Relaxed structures from a DFT study of interstitial Ni in As2Se3 (C2/m)

They can include metastable forms and reference structures, such as a clean host or a free molecule. Learned potentials proposed many of the starting structures, and made any amorphous part.

A periodic cell (As40NiSe60, charge +2, atomic moments summing to 1.7 μB), relaxed in r2SCAN+rVV10:
101
Lattice="-13.6814 0 -0.0324 -6.0329 9.333 -9.487 -6.0329 -9.333 -9.487" pbc="T T T"
Se -13.884 0.006 -18.655
As -16.224 -0.005 -17.678
Se -18.677 -0.003 -16.252
Se -11.845 1.842 -16.258
Se -11.858 -1.871 -16.232
Se -22.288 0.001 -15.851
Se -15.445 -1.87 -15.798
Se -15.427 1.867 -15.801
As -10.846 -3.733 -14.873
As -17.691 -1.869 -14.882
As -10.854 -0.017 -14.875
As -17.661 1.846 -14.871
As -10.85 3.714 -14.943
As -14.124 -3.732 -13.64
As -14.123 0.021 -13.621
As -20.927 1.883 -13.615
As -14.092 3.736 -13.608
As -20.932 -1.848 -13.548
Se -9.51 -5.622 -12.677
Se -16.349 -3.735 -12.695
Se -9.507 -1.848 -12.682
Se -16.356 0 -12.69
Se -16.338 3.736 -12.693
Se -9.494 1.865 -12.639
Se -9.489 5.598 -12.639
Se -19.925 3.738 -12.259
Se -13.165 -5.604 -12.204
Se -13.167 -1.862 -12.203
Se -19.936 0.024 -12.233
Se -13.106 1.869 -12.24
Se -13.101 5.6 -12.228
Se -19.914 -3.736 -12.123
As -15.551 -5.59 -10.867
As -15.553 -1.884 -10.867
As -8.731 -7.543 -10.82
As -8.873 -3.737 -10.834
As -8.732 0.068 -10.822
As -15.559 1.872 -10.814
As -8.714 3.764 -10.777
As -15.555 5.599 -10.838
As -8.714 7.429 -10.775
Se -17.903 5.602 -9.858
Se -11.053 -7.469 -9.801
Se -17.952 -5.554 -9.801
Se -11.119 -3.733 -9.773
Se -17.954 -1.918 -9.801
Se -11.054 0.002 -9.803
Se -17.899 1.861 -9.837
Se -11.049 3.737 -9.816
Se -11.049 7.464 -9.814
Ni -6.034 -3.736 -9.482
Se -14.695 -7.468 -9.202
Se -7.796 -5.55 -9.202
Se -14.63 -3.734 -9.232
Se -7.797 -1.915 -9.203
Se -14.697 0.002 -9.203
Se -7.851 1.856 -9.17
Se -14.701 3.736 -9.19
Se -14.701 7.463 -9.188
Se -7.846 5.598 -9.146
As -17.018 -7.534 -8.183
As -16.875 -3.73 -8.171
As -17.019 0.075 -8.185
As -10.19 1.874 -8.192
As -17.036 3.77 -8.229
As -10.195 5.601 -8.166
As -17.035 7.436 -8.227
As -10.196 -5.582 -8.138
As -10.197 -1.877 -8.138
Se -5.836 -3.732 -6.881
Se -12.583 -5.605 -6.801
Se -12.585 -1.863 -6.8
Se -5.814 0.026 -6.773
Se -12.645 1.867 -6.768
Se -12.649 5.599 -6.776
Se -5.825 3.74 -6.746
Se -16.258 1.867 -6.366
Se -16.261 5.602 -6.365
Se -16.242 -5.62 -6.321
Se -9.402 -3.731 -6.31
Se -16.239 -1.844 -6.327
Se -9.396 0.002 -6.315
Se -9.413 3.737 -6.311
As -4.815 -1.847 -5.461
As -11.627 -3.734 -5.365
As -11.631 0.019 -5.386
As -4.824 1.883 -5.39
As -11.66 3.732 -5.397
As -14.904 -3.734 -4.131
As -8.057 -1.866 -4.12
As -14.892 -0.016 -4.126
As -8.087 1.847 -4.132
As -14.902 3.713 -4.056
Se -10.305 -1.871 -3.206
Se -3.459 0 -3.151
Se -10.321 1.865 -3.201
Se -13.891 -1.874 -2.771
Se -7.072 -0.001 -2.75
Se -13.903 1.84 -2.744
As -9.527 -0.008 -1.325
Se -11.866 0.01 -0.347

A periodic cell (As40NiSe60), relaxed in r2SCAN+rVV10:
101
Lattice="-13.6814 0 -0.0324 -6.0329 9.333 -9.487 -6.0329 -9.333 -9.487" pbc="T T T"
Se -13.849 -0.01 -18.709
As -16.209 -0.028 -17.743
Se -11.858 -1.853 -16.253
Se -18.663 0.003 -16.283
Se -11.849 1.881 -16.258
Se -22.297 0 -15.872
Se -15.415 -1.855 -15.816
Se -15.432 1.873 -15.802
As -10.853 -3.722 -14.894
As -17.66 -1.858 -14.918
As -10.841 0 -14.893
As -17.672 1.851 -14.889
As -10.872 3.728 -14.865
As -14.08 -3.723 -13.627
As -20.918 -1.861 -13.6
As -14.086 0.004 -13.615
As -20.885 1.774 -13.569
As -14.099 3.736 -13.626
Se -9.468 -5.564 -12.668
Se -16.308 -3.718 -12.684
Se -9.492 -1.863 -12.673
Se -16.317 -0.004 -12.674
Se -16.334 3.726 -12.682
Se -9.553 5.55 -12.671
Se -9.472 1.822 -12.645
Se -13.084 -5.595 -12.258
Se -19.935 3.642 -12.257
Se -19.917 -3.673 -12.213
Se -13.086 -1.858 -12.238
Se -19.911 -0.058 -12.195
Se -13.094 1.874 -12.24
Se -13.106 5.602 -12.245
As -8.585 7.473 -10.909
As -8.687 -7.459 -10.816
As -15.534 -5.59 -10.838
As -8.752 -3.75 -10.798
As -15.534 -1.858 -10.824
As -8.747 0.02 -10.786
As -15.542 1.877 -10.834
As -8.688 3.729 -10.805
As -15.563 5.601 -10.827
Se -17.888 -5.587 -9.894
Se -17.903 1.876 -9.88
Se -17.908 5.614 -9.872
Se -11.048 -7.469 -9.824
Se -11.054 -3.736 -9.817
Se -17.88 -1.888 -9.839
Se -11.05 0.016 -9.807
Se -11.036 3.745 -9.813
Se -11.039 7.469 -9.832
Se -14.685 -7.47 -9.201
Se -7.854 -5.601 -9.159
Se -14.672 -3.733 -9.185
Se -14.683 0.022 -9.181
Se -7.838 1.874 -9.165
Se -14.696 3.751 -9.192
Se -7.801 5.614 -9.222
Se -14.69 7.47 -9.192
Se -7.875 -1.869 -9.11
As -17.046 -7.509 -8.29
As -17.02 -3.746 -8.264
As -17.03 0.079 -8.25
As -10.155 5.654 -8.252
As -10.173 -5.624 -8.173
As -10.146 -1.868 -8.188
As -10.167 1.906 -8.167
As -17.04 3.761 -8.228
As -17.02 7.46 -8.211
Se -5.821 3.744 -6.764
Se -12.619 5.615 -6.793
Se -12.642 -5.595 -6.722
Se -5.79 -3.721 -6.725
Se -5.797 -0.011 -6.708
Se -12.618 1.885 -6.737
Se -12.692 -1.877 -6.603
Se -16.25 -1.84 -6.41
Se -16.255 1.895 -6.383
Se -16.268 5.615 -6.39
Se -16.251 -5.645 -6.31
Se -9.381 -3.744 -6.31
Se -9.38 0.008 -6.309
Se -9.377 3.739 -6.306
As -4.795 1.88 -5.391
As -11.621 3.766 -5.401
As -11.596 -3.759 -5.319
As -4.795 -1.87 -5.328
As -11.584 0.051 -5.328
Ni -14.439 -2.075 -4.996
As -15.125 -4.105 -4.407
As -8.056 1.879 -4.155
As -8.058 -1.867 -4.138
As -14.879 0.094 -4.128
As -14.83 3.791 -4.077
Se -10.303 -1.854 -3.206
Se -3.461 0.02 -3.185
Se -10.286 1.887 -3.207
Se -7.072 0.001 -2.753
Se -13.847 -1.662 -2.745
Se -13.86 2.057 -2.658
As -9.491 0.001 -1.355
Se -11.865 0.039 -0.376

A periodic cell (As40NiSe60, charge +1, atomic moments summing to 0.9 μB), relaxed in r2SCAN+rVV10:
101
Lattice="-13.6814 0 -0.0324 -6.0329 9.333 -9.487 -6.0329 -9.333 -9.487" pbc="T T T"
Se -13.865 0.012 -18.684
As -16.21 0.007 -17.705
Se -11.845 -1.842 -16.267
Se -18.667 0.003 -16.285
Se -11.822 1.909 -16.244
Se -22.284 -0.005 -15.876
Se -15.419 -1.848 -15.82
Se -15.444 1.873 -15.821
As -10.853 -3.718 -14.905
As -17.665 -1.855 -14.914
As -10.824 0.005 -14.892
As -17.684 1.854 -14.889
As -10.87 3.735 -14.837
As -14.071 -3.717 -13.645
As -20.916 -1.871 -13.6
As -14.081 0.012 -13.623
As -20.922 1.727 -13.593
As -14.09 3.746 -13.628
Se -9.471 -5.558 -12.669
Se -16.296 -3.715 -12.696
Se -9.494 -1.867 -12.678
Se -16.316 -0.002 -12.685
Se -16.333 3.729 -12.702
Se -9.562 5.554 -12.662
Se -9.493 1.811 -12.637
Se -13.072 -5.59 -12.277
Se -19.948 3.618 -12.315
Se -13.107 5.61 -12.255
Se -19.915 -3.678 -12.206
Se -13.08 -1.85 -12.25
Se -19.92 -0.071 -12.193
Se -13.094 1.882 -12.242
As -15.512 -5.585 -10.862
As -15.517 -1.846 -10.854
As -8.638 7.487 -10.864
As -8.707 -7.434 -10.78
As -8.763 -3.746 -10.803
As -8.756 0.014 -10.791
As -15.534 1.886 -10.85
As -8.704 3.71 -10.768
As -15.565 5.605 -10.834
Se -17.867 -5.584 -9.909
Se -17.869 -1.898 -9.852
Se -17.902 1.882 -9.891
Se -17.91 5.627 -9.878
Se -11 7.474 -9.861
Se -11.053 -7.454 -9.817
Se -11.064 -3.729 -9.83
Se -11.061 0.018 -9.812
Se -11.037 3.739 -9.804
Se -14.664 -7.469 -9.222
Se -14.66 -3.726 -9.212
Se -14.677 0.039 -9.203
Se -7.846 1.864 -9.16
Se -14.699 3.758 -9.205
Se -7.814 5.609 -9.205
Se -14.683 7.471 -9.211
Se -7.864 -5.582 -9.146
Se -7.895 -1.871 -9.101
As -17.02 -7.513 -8.308
As -17.007 -3.73 -8.307
As -17.022 0.107 -8.272
As -10.192 -5.601 -8.173
As -10.164 -1.862 -8.197
As -10.186 1.889 -8.161
As -17.044 3.768 -8.232
As -10.151 5.636 -8.22
As -17.018 7.457 -8.212
Se -5.82 3.743 -6.775
Se -12.618 5.622 -6.8
Se -12.653 -5.589 -6.716
Se -5.771 -3.711 -6.695
Se -5.782 -0.023 -6.704
Se -12.617 1.891 -6.735
Se -12.714 -1.867 -6.573
Se -16.216 -1.823 -6.45
Se -16.252 1.904 -6.403
Se -16.266 5.616 -6.401
Se -9.399 -3.734 -6.31
Se -9.39 0.009 -6.314
Se -9.38 3.75 -6.325
Se -16.214 -5.654 -6.246
As -4.792 1.886 -5.407
As -11.624 3.773 -5.403
As -11.596 -3.765 -5.301
As -4.736 -1.864 -5.325
As -11.58 0.067 -5.309
Ni -14.451 -2.071 -4.947
As -15.16 -4.175 -4.393
As -8.067 -1.866 -4.152
As -8.041 1.883 -4.17
As -14.839 0.175 -4.065
As -14.836 3.807 -4.076
Se -10.307 -1.842 -3.216
Se -3.433 0.045 -3.173
Se -10.272 1.896 -3.229
Se -13.803 -1.618 -2.751
Se -7.073 0.002 -2.765
Se -13.852 2.078 -2.636
As -9.473 0.003 -1.367
Se -11.855 0.065 -0.368

A periodic cell (As40NiSe60, charge +2, atomic moments summing to 1.7 μB), relaxed in r2SCAN+rVV10:
101
Lattice="-13.6814 0 -0.0324 -6.0329 9.333 -9.487 -6.0329 -9.333 -9.487" pbc="T T T"
Se -13.871 -0.018 -18.634
As -16.167 -0.045 -17.704
Se -11.853 -1.892 -16.16
Se -18.701 -0.147 -16.191
Se -11.818 1.803 -16.187
Ni -20.658 -1.892 -15.871
Se -15.349 -1.9 -15.805
Se -22.236 0.008 -15.832
Se -15.511 1.842 -15.747
As -10.825 3.693 -14.854
As -10.794 -3.709 -14.818
As -17.524 -1.893 -14.793
As -10.801 -0.07 -14.813
As -17.737 1.86 -14.841
As -14.057 -3.757 -13.591
As -14.061 -0.033 -13.586
As -20.942 1.844 -13.605
As -14.059 3.694 -13.584
As -20.852 -1.897 -13.447
Se -16.293 -3.753 -12.665
Se -9.448 -1.897 -12.678
Se -16.296 -0.017 -12.651
Se -9.474 -5.629 -12.631
Se -9.48 1.843 -12.634
Se -16.294 3.736 -12.607
Se -9.474 5.583 -12.64
Se -13.079 -5.633 -12.204
Se -19.864 -3.79 -12.22
Se -13.067 -1.89 -12.206
Se -19.87 0.001 -12.216
Se -13.07 1.839 -12.197
Se -19.933 3.707 -12.219
Se -13.076 5.563 -12.233
As -8.709 -7.486 -10.794
As -15.508 -5.588 -10.788
As -15.527 -1.892 -10.793
As -15.496 1.792 -10.783
As -8.716 3.687 -10.785
As -15.525 5.498 -10.83
As -8.695 7.433 -10.831
As -8.708 -3.782 -10.718
As -8.713 -0.016 -10.714
Se -17.889 5.557 -9.889
Se -11.043 -7.514 -9.804
Se -17.885 -5.62 -9.83
Se -11.038 -3.766 -9.794
Se -17.876 -1.893 -9.815
Se -11.04 -0.026 -9.784
Se -17.874 1.829 -9.827
Se -11.046 3.711 -9.79
Se -11.033 7.433 -9.821
Se -14.68 -7.472 -9.182
Se -14.668 -3.752 -9.165
Se -14.658 -0.039 -9.156
Se -14.664 3.689 -9.178
Se -7.854 -5.631 -9.135
Se -7.844 -1.892 -9.116
Se -7.851 1.844 -9.135
Se -7.847 5.567 -9.148
Se -14.706 7.446 -9.032
As -17.139 7.437 -8.354
As -17.032 -7.43 -8.239
As -10.209 -5.645 -8.153
As -17.022 -3.737 -8.179
As -17.014 -0.047 -8.176
As -17.018 3.646 -8.242
As -10.149 5.604 -8.217
As -10.182 -1.895 -8.139
As -10.205 1.857 -8.14
Se -5.79 -3.771 -6.755
Se -5.786 -0.014 -6.759
Se -12.657 -5.628 -6.745
Se -12.635 -1.896 -6.735
Se -12.638 1.842 -6.716
Se -5.774 3.749 -6.71
Se -12.666 5.695 -6.684
Se -16.244 -5.645 -6.347
Se -9.41 -3.774 -6.312
Se -16.251 -1.901 -6.34
Se -9.4 -0.036 -6.309
Se -16.239 1.848 -6.342
Se -9.453 3.7 -6.261
Se -16.191 5.529 -6.347
As -11.637 -3.747 -5.369
As -4.81 -1.89 -5.382
As -11.619 -0.048 -5.353
As -4.793 1.859 -5.373
As -11.66 3.679 -5.32
As -14.884 -3.772 -4.107
As -8.058 -1.901 -4.128
As -14.881 -0.033 -4.112
As -8.036 1.84 -4.109
As -14.905 3.692 -4.122
Se -10.276 -1.9 -3.189
Se -3.437 -0.035 -3.156
Se -10.274 1.808 -3.147
Se -13.892 -1.899 -2.74
Se -7.053 -0.028 -2.746
Se -13.898 1.832 -2.738
As -9.497 0.021 -1.328
Se -11.866 -0.031 -0.397

A periodic cell (As20NiSe30, charge +2, atomic moments summing to 1.6 μB), relaxed in r2SCAN+rVV10:
51
Lattice="-0.8078 0 9.4708 6.8407 -9.333 0.0162 6.8407 9.333 0.0162" pbc="T T T"
Se 5.065 5.592 0.242
Se 5.042 -5.607 0.271
Se 11.905 -0.009 0.256
Se 5.038 1.857 0.27
Se 4.984 -1.876 0.416
As 9.536 -3.7 1.091
As 9.533 -0.05 1.091
As 2.671 1.803 1.201
As 9.518 3.778 1.22
As 2.755 -1.876 1.386
Se 7.137 -7.416 2.787
Se 7.117 -3.76 2.77
Se 7.117 0.007 2.768
Se 7.141 3.663 2.789
Se 10.294 -1.876 3.036
Se 6.963 7.455 3.023
Se 3.453 -3.723 3.178
Se 3.452 -0.029 3.177
Se 10.437 1.874 3.348
Se 3.597 3.703 3.332
As 8.088 -5.56 4.144
As 8.097 -1.877 4.093
As 8.088 1.804 4.144
As 1.276 0.051 4.188
As 8.118 5.528 4.208
Ni 5.161 7.455 4.686
As 11.403 0.395 5.115
As 4.561 5.183 5.098
As 4.848 -5.488 5.377
As 4.848 1.733 5.381
As 4.848 -1.876 5.464
Se 9.39 -3.739 6.287
Se 2.585 -1.876 6.308
Se 9.391 -0.014 6.291
Se 2.613 1.803 6.303
Se 9.455 3.778 6.316
Se 5.808 -7.428 6.591
Se 5.807 3.673 6.591
Se 5.783 -3.697 6.877
Se 5.785 -0.058 6.881
Se 5.945 7.46 6.902
As 10.583 -1.876 7.965
As 3.399 3.698 8.14
As 3.367 -3.751 8.154
As 3.367 -0.005 8.154
As 10.241 1.88 8.155
Se 7.88 -5.638 9.056
Se 7.885 -1.877 9.118
Se 7.88 1.883 9.056
Se 0.996 0.059 9.194
Se 7.838 5.517 9.212

A periodic cell (As40NiSe60), relaxed in r2SCAN+rVV10:
101
Lattice="-13.6814 0 -0.0324 -6.0329 9.333 -9.487 -6.0329 -9.333 -9.487" pbc="T T T"
Se -13.862 0.017 -18.634
As -16.214 -0.003 -17.726
Se -11.834 -1.927 -16.306
Se -18.673 0.064 -16.235
Se -11.864 1.747 -16.125
Se -15.467 -1.867 -15.84
Se -22.282 -0.018 -15.846
Se -15.411 1.842 -15.774
As -10.829 -3.745 -14.93
As -17.683 -1.833 -14.883
As -10.84 -0.141 -14.882
As -17.676 1.899 -14.865
As -10.811 3.411 -14.544
As -14.119 3.405 -13.927
As -20.947 -1.842 -13.61
As -14.095 -0.14 -13.596
As -20.949 1.893 -13.641
As -14.113 -3.742 -13.545
Se -16.371 -3.709 -12.661
Se -16.333 -0.009 -12.667
Se -9.542 1.842 -12.718
Se -16.203 3.788 -12.725
Se -9.474 5.672 -12.656
Se -9.46 -5.567 -12.616
Se -9.486 -1.867 -12.63
Se -13.07 1.746 -12.351
Se -19.959 0.063 -12.261
Se -19.948 3.738 -12.259
Se -13.123 -5.553 -12.169
Se -19.93 -3.689 -12.227
Se -13.104 -1.924 -12.173
Se -12.912 5.878 -12.153
As -15.431 5.605 -10.925
As -8.685 -7.44 -10.787
As -8.695 -3.719 -10.805
As -15.621 -1.889 -10.759
As -15.511 1.85 -10.849
As -8.754 3.795 -10.776
As -8.694 7.497 -10.819
As -15.642 -5.563 -10.727
As -8.746 -0.012 -10.74
Se -17.841 1.921 -9.893
Se -17.808 5.599 -9.907
Se -11.02 -7.428 -9.827
Se -17.967 -5.594 -9.784
Se -11.05 -3.742 -9.805
Se -17.94 -1.808 -9.818
Se -11.095 0.017 -9.829
Se -11.095 3.78 -9.845
Se -11.05 7.551 -9.822
Se -7.874 -1.774 -9.162
Se -14.698 0.005 -9.177
Se -7.9 1.91 -9.155
Se -14.628 3.747 -9.231
Se -7.875 5.591 -9.177
Se -14.647 7.53 -9.208
Se -14.75 -7.405 -9.125
Se -7.823 -5.543 -9.129
Se -14.785 -3.726 -9.115
As -16.955 3.777 -8.293
As -16.969 7.453 -8.261
As -17.079 -7.476 -8.165
As -10.162 -5.531 -8.198
As -10.235 -1.831 -8.163
As -17.026 0.045 -8.213
As -10.235 1.899 -8.185
As -10.233 5.623 -8.175
As -17.164 -3.722 -8.089
Se -5.992 -3.461 -6.798
Se -12.667 -1.84 -6.777
Se -5.835 0.18 -6.818
Se -5.794 3.775 -6.818
Se -12.672 5.647 -6.779
Se -12.652 -5.586 -6.749
Se -12.689 1.894 -6.742
Se -16.33 -1.819 -6.351
Se -9.451 0.047 -6.357
Se -9.458 3.766 -6.364
Se -16.221 5.614 -6.355
Se -16.377 -5.553 -6.302
Se -9.438 -3.663 -6.337
Se -16.232 1.899 -6.314
As -4.934 -1.717 -5.452
As -11.667 -3.701 -5.408
As -11.66 0.044 -5.385
As -4.812 1.955 -5.427
As -11.672 3.768 -5.393
Ni -6.433 -4.384 -4.723
As -14.889 -3.706 -4.12
As -14.908 0.036 -4.136
As -8.067 1.953 -4.071
As -14.895 3.758 -4.133
As -7.937 -1.738 -4.032
Se -10.228 -1.817 -3.173
Se -10.329 1.905 -3.214
Se -3.436 0.056 -3.13
Se -13.878 1.892 -2.779
Se -13.901 -1.842 -2.747
Se -7.051 0.184 -2.67
As -9.531 0.037 -1.321
Se -11.865 -0.004 -0.344

A periodic cell (As20NiSe30), relaxed in r2SCAN+rVV10:
51
Lattice="-0.8078 0 9.4708 6.8407 -9.333 0.0162 6.8407 9.333 0.0162" pbc="T T T"
Se 5.067 -5.637 0.314
Se 11.858 -0.014 0.319
Se 5.061 5.611 0.316
Se 5.143 -1.955 0.484
Se 5.145 1.932 0.488
As 9.528 -3.761 1.333
As 9.543 -0.014 1.329
As 9.536 3.738 1.334
As 2.76 -1.875 1.355
As 2.764 1.853 1.363
Se 7.045 -7.489 2.721
Se 7.11 -3.745 2.709
Se 7.119 3.717 2.712
Se 7.047 7.461 2.722
Se 7.115 -0.012 2.785
Se 3.44 -3.724 3.191
Se 10.334 -1.892 3.204
Se 3.438 -0.014 3.186
Se 10.337 1.861 3.206
Se 3.437 3.697 3.19
As 1.166 -0.014 4.042
As 8.024 -5.623 4.063
As 8.121 -1.886 4.115
As 8.125 1.858 4.119
As 8.03 5.597 4.066
As 4.881 -5.626 5.424
As 4.944 -1.905 5.414
As 11.687 -0.014 5.394
As 4.941 1.879 5.412
As 4.889 5.598 5.428
Se 2.66 -1.966 6.175
Se 2.657 1.941 6.173
Se 9.505 -3.769 6.298
Se 9.451 -0.015 6.273
Se 9.499 3.742 6.298
Se 5.806 -7.502 6.785
Se 5.89 -3.74 6.769
Se 5.89 3.71 6.771
Se 5.805 7.475 6.791
Se 5.899 -0.012 6.862
As 2.885 -0.013 7.816
As 10.174 -1.895 8.188
As 10.176 1.866 8.189
As 3.472 -3.762 8.292
As 3.47 3.733 8.296
Ni 4.798 -0.011 8.832
Se 7.949 -5.622 9.175
Se 7.854 -1.882 9.207
Se 0.867 -0.017 9.227
Se 7.858 1.854 9.21
Se 7.951 5.591 9.177

A periodic cell (As20NiSe30), relaxed in r2SCAN+rVV10:
51
Lattice="-0.8078 0 9.4708 6.8407 -9.333 0.0162 6.8407 9.333 0.0162" pbc="T T T"
Se 5.04 -5.586 0.3
Se 11.96 0.032 0.288
Se 5.045 5.641 0.307
Se 4.995 -1.813 0.422
Se 5.003 1.858 0.428
As 9.58 0.024 1.127
As 9.519 -3.728 1.194
As 9.512 3.78 1.196
As 2.699 -1.783 1.474
As 2.706 1.838 1.471
Se 7.078 -3.691 2.721
Se 7.076 0.019 2.726
Se 7.087 3.74 2.735
Se 6.975 -7.39 2.766
Se 6.977 7.449 2.777
Se 3.439 -3.694 3.215
Se 3.429 3.746 3.217
Se 10.304 -1.928 3.325
Se 3.316 0.026 3.277
Se 10.305 1.967 3.326
As 8.03 -5.558 4.095
As 7.977 -1.828 4.107
As 7.981 1.87 4.111
As 8.047 5.611 4.104
As 0.851 0.029 4.206
As 11.065 0.017 4.743
As 4.998 -5.518 5.474
As 4.826 -1.814 5.463
As 4.835 1.864 5.466
As 5.019 5.565 5.482
Ni 12.921 0.028 5.925
Se 9.587 -3.74 6.335
Se 2.572 -1.847 6.338
Se 9.258 0.019 6.26
Se 2.583 1.904 6.343
Se 9.567 3.789 6.323
Se 5.783 0.024 6.847
Se 5.96 -7.261 6.944
Se 5.83 -3.61 6.853
Se 5.848 3.654 6.857
Se 5.972 7.317 6.945
As 10.424 -1.875 8.103
As 10.423 1.922 8.109
As 3.343 -3.676 8.164
As 3.356 3.727 8.169
As 3.303 0.027 8.303
Se 7.928 -1.804 9.123
Se 7.919 1.85 9.136
Se 7.872 -5.513 9.194
Se 0.987 0.025 9.241
Se 7.858 5.559 9.2

A periodic cell (As20NiSe30, charge +1, atomic moments summing to 0.9 μB), relaxed in r2SCAN+rVV10:
51
Lattice="-0.8078 0 9.4708 6.8407 -9.333 0.0162 6.8407 9.333 0.0162" pbc="T T T"
Se 5.035 -5.589 0.287
Se 5.015 -1.887 0.316
Se 11.871 0.006 0.291
Se 5.01 5.639 0.298
Se 5.007 1.877 0.353
As 9.52 -3.671 1.232
As 2.692 -1.901 1.225
As 2.671 1.874 1.231
As 9.563 0.051 1.365
As 9.575 3.711 1.373
Se 6.991 -7.449 2.63
Se 7.05 -3.691 2.722
Se 7.035 7.443 2.704
Se 7.107 0.01 2.783
Se 7.101 3.744 2.777
Se 10.358 1.879 3.19
Se 3.424 3.701 3.205
Se 3.47 -3.693 3.3
Se 10.321 -1.888 3.313
Se 3.382 0.065 3.258
As 7.956 -5.606 4.023
As 1.062 0.018 4.004
As 8.076 -1.891 4.132
As 8.092 1.877 4.117
As 8.06 5.641 4.122
Ni 3.423 1.911 4.688
As 4.729 -5.579 5.385
As 4.82 -1.858 5.393
As 11.566 0.014 5.401
As 4.799 5.621 5.379
As 5.515 1.879 5.467
Se 9.432 -3.788 6.297
Se 2.609 -1.802 6.295
Se 9.349 0.012 6.332
Se 9.354 3.759 6.34
Se 2.281 1.858 6.587
Se 5.676 -7.45 6.804
Se 5.757 -3.727 6.755
Se 5.74 7.484 6.751
Se 5.868 -0.023 6.922
Se 5.866 3.782 6.913
As 3.36 0.046 8.134
As 3.354 3.702 8.129
As 3.377 -3.716 8.179
As 10.212 -1.854 8.194
As 10.176 1.884 8.157
Se 1.038 -0.044 9.145
Se 7.871 -5.545 9.161
Se 7.852 -1.859 9.225
Se 7.864 5.621 9.224
Se 7.829 1.881 9.306

A periodic cell (As20NiSe30, charge +1, atomic moments summing to 0.9 μB), relaxed in r2SCAN+rVV10:
51
Lattice="-0.8078 0 9.4708 6.8407 -9.333 0.0162 6.8407 9.333 0.0162" pbc="T T T"
Se 5.025 -5.6 0.283
Se 5.019 -1.866 0.276
Se 11.771 0.006 0.294
Se 4.923 1.852 0.274
Se 5.136 5.586 0.352
Ni 8.103 -3.73 0.646
As 9.401 0.042 1.17
As 2.549 1.822 1.158
As 2.695 -1.872 1.321
As 9.539 3.735 1.337
As 10.053 -3.734 1.701
Se 6.993 -7.438 2.722
Se 6.979 -3.734 2.664
Se 6.993 -0.034 2.711
Se 7.071 3.737 2.688
Se 7.069 7.456 2.697
Se 3.436 -3.74 3.194
Se 10.275 -1.822 3.244
Se 3.39 0.035 3.178
Se 10.226 1.818 3.205
Se 3.431 3.686 3.227
As 1.165 -0.012 4.038
As 7.995 1.871 4.045
As 7.955 -5.609 4.065
As 7.952 -1.863 4.054
As 8.038 5.596 4.086
As 4.806 -5.603 5.389
As 4.8 -1.871 5.386
As 4.888 5.597 5.445
As 11.769 -0.006 5.476
As 4.913 1.867 5.458
Se 9.445 -3.733 6.277
Se 2.568 -1.871 6.255
Se 9.486 -0.047 6.28
Se 2.633 1.91 6.255
Se 9.414 3.725 6.276
Se 5.795 -3.734 6.731
Se 5.806 -7.454 6.803
Se 5.79 -0.019 6.803
Se 5.846 3.747 6.797
Se 5.849 7.445 6.801
As 3.331 -3.737 8.149
As 10.077 -1.831 8.101
As 3.242 3.7 8.101
As 3.35 -0.017 8.152
As 10.205 1.882 8.174
Se 7.718 -5.712 8.978
Se 7.715 -1.751 8.97
Se 0.966 -0.049 9.149
Se 7.822 1.908 9.158
Se 7.868 5.591 9.185

A periodic cell (As40NiSe60, charge +1, atomic moments summing to 0.9 μB), relaxed in r2SCAN+rVV10:
101
Lattice="-13.6814 0 -0.0324 -6.0329 9.333 -9.487 -6.0329 -9.333 -9.487" pbc="T T T"
Se -13.911 0.011 -18.671
As -16.255 0.001 -17.704
Se -11.861 -1.866 -16.274
Se -18.73 0 -16.315
Se -11.911 1.883 -16.243
Se -15.487 -1.864 -15.852
Se -22.329 0.026 -15.865
Se -15.498 1.861 -15.828
As -10.873 -3.726 -14.895
As -17.728 -1.867 -14.941
As -10.864 0.003 -14.894
As -17.743 1.871 -14.943
As -10.92 3.729 -14.906
As -20.985 -1.854 -13.664
As -14.125 -3.735 -13.649
As -14.093 -0.011 -13.637
As -20.933 1.858 -13.602
As -14.148 3.732 -13.635
Se -9.527 -5.599 -12.693
Se -16.38 -3.731 -12.738
Se -9.527 -1.859 -12.692
Se -16.335 -0.028 -12.696
Se -9.511 1.879 -12.695
Se -16.38 3.737 -12.71
Se -9.499 5.605 -12.662
Se -13.116 -5.591 -12.282
Se -19.975 -3.731 -12.303
Se -13.115 -1.874 -12.282
Se -19.959 0.003 -12.276
Se -13.135 5.601 -12.275
Se -13.14 1.874 -12.242
Se -19.943 3.733 -12.234
As -15.657 -5.641 -10.91
As -8.744 -3.735 -10.852
As -15.661 -1.825 -10.923
As -15.563 1.902 -10.851
As -8.755 -7.478 -10.817
As -8.753 0.009 -10.817
As -8.746 3.736 -10.813
As -15.597 5.599 -10.842
As -8.744 7.464 -10.809
Se -18.024 -5.719 -10.034
Se -18.023 -1.752 -10.033
Se -11.089 -0.008 -9.85
Se -17.948 1.9 -9.878
Se -11.086 3.734 -9.853
Se -11.09 -7.462 -9.849
Se -11.076 -3.734 -9.849
Se -17.93 5.599 -9.843
Se -11.086 7.467 -9.85
Se -14.787 -7.474 -9.244
Se -7.879 -5.596 -9.209
Se -14.558 -3.73 -9.165
Se -7.878 -1.859 -9.21
Se -14.781 0.014 -9.249
Se -7.881 1.866 -9.184
Se -14.712 3.743 -9.223
Se -7.875 5.604 -9.188
Se -14.71 7.464 -9.222
Ni -18.475 -3.738 -8.891
As -17.16 -7.51 -8.368
As -17.151 0.05 -8.367
As -10.215 -5.595 -8.23
As -10.215 -1.862 -8.228
As -10.222 1.876 -8.219
As -17.054 3.748 -8.212
As -10.219 5.604 -8.226
As -17.052 7.462 -8.209
As -16.513 -3.728 -7.872
Se -12.69 -5.604 -6.822
Se -5.898 -3.732 -6.833
Se -12.689 -1.854 -6.823
Se -5.875 -0.004 -6.76
Se -12.698 1.872 -6.825
Se -5.829 3.74 -6.786
Se -12.689 5.603 -6.823
Se -16.294 1.841 -6.377
Se -9.454 3.731 -6.364
Se -16.279 5.6 -6.371
Se -16.271 -5.634 -6.325
Se -9.459 -3.733 -6.348
Se -16.276 -1.827 -6.316
Se -9.463 0.008 -6.345
As -11.707 0.007 -5.456
As -11.695 3.744 -5.453
As -11.695 -3.727 -5.45
As -4.892 -1.844 -5.419
As -4.827 1.878 -5.408
As -14.951 3.719 -4.178
As -14.902 -3.734 -4.1
As -8.114 -1.868 -4.149
As -14.898 0.009 -4.11
As -8.067 1.876 -4.146
Se -10.344 -1.862 -3.224
Se -3.476 -0.002 -3.203
Se -10.306 1.901 -3.202
Se -7.108 -0.004 -2.757
Se -13.926 1.869 -2.784
Se -13.91 -1.862 -2.745
As -9.532 -0.037 -1.363
Se -11.915 -0.037 -0.392
